Relaxed structures: PbCdS2

In PbCdS2, a fraction x of the S atoms was replaced by Se. Every composition used one cell of 8 atoms with 4 of these sites, and the atoms and the lattice relaxed.

PbCdS2 (P4/mmm), relaxed in LDA:
{"group": "P4/mmm", "cell": {"a": 3.969, "c": 5.592}, "sites": [["Cd", "1c", 0.5, 0.5, 0], ["Pb", "1b", 0, 0, 0.5], ["S", "1a", 0, 0, 0], ["S", "1d", 0.5, 0.5, 0.5]]}

PbCdSe2 (P4/mmm), relaxed in LDA:
{"group": "P4/mmm", "cell": {"a": 4.118, "c": 5.8}, "sites": [["Cd", "1c", 0.5, 0.5, 0], ["Pb", "1b", 0, 0, 0.5], ["Se", "1a", 0, 0, 0], ["Se", "1d", 0.5, 0.5, 0.5]]}
